Relaxed structures: AlB4N5

Hydrostatic pressure was applied to AlB4N5. The atoms and the lattice relaxed at each pressure.

AlB4N5 (Cm), at 4 GPa, relaxed in rev-vdW-DF2 (VASP):
{"group": "Cm", "cell": {"a": 9.663, "b": 2.595, "c": 8.121, "beta": 122.08}, "sites": [["Al", "2a", 0.3431, 0.5, 0.4442], ["B", "2a", 0.0081, 0, 0.0003], ["B", "2a", 0.0835, 0.5, 0.7963], ["B", "2a", 0.1871, 0, 0.611], ["B", "2a", 0.4058, 0, 0.183], ["N", "2a", 0.0363, 0.5, 0.934], ["N", "2a", 0.0937, 0, 0.7105], ["N", "2a", 0.2288, 0.5, 0.5665], ["N", "2a", 0.343, 0, 0.3041], ["N", "2a", 0.4372, 0.5, 0.1166]]}

AlB4N5 (Cm), at 8 GPa, relaxed in rev-vdW-DF2 (VASP):
{"group": "Cm", "cell": {"a": 9.524, "b": 2.587, "c": 8.047, "beta": 124.0}, "sites": [["Al", "2a", 0.1587, 0, 0.5577], ["B", "2a", 0.0959, 0.5, 0.8184], ["B", "2a", 0.3119, 0.5, 0.3886], ["B", "2a", 0.4117, 0, 0.1989], ["B", "2a", 0.4881, 0.5, 0.9958], ["N", "2a", 0.0634, 0, 0.8836], ["N", "2a", 0.1645, 0.5, 0.7031], ["N", "2a", 0.2733, 0, 0.4363], ["N", "2a", 0.4033, 0.5, 0.2866], ["N", "2a", 0.4624, 0, 0.0644]]}

AlB4N5 (Cm), at 12 GPa, relaxed in rev-vdW-DF2 (VASP):
{"group": "Cm", "cell": {"a": 9.37, "b": 2.58, "c": 8.01, "beta": 125.39}, "sites": [["Al", "2a", 0.1593, 0, 0.5586], ["B", "2a", 0.0969, 0.5, 0.8187], ["B", "2a", 0.3102, 0.5, 0.3877], ["B", "2a", 0.4079, 0, 0.1951], ["B", "2a", 0.4838, 0.5, 0.9916], ["N", "2a", 0.0641, 0, 0.8835], ["N", "2a", 0.1719, 0.5, 0.7096], ["N", "2a", 0.2753, 0, 0.4392], ["N", "2a", 0.4011, 0.5, 0.2846], ["N", "2a", 0.4628, 0, 0.0647]]}
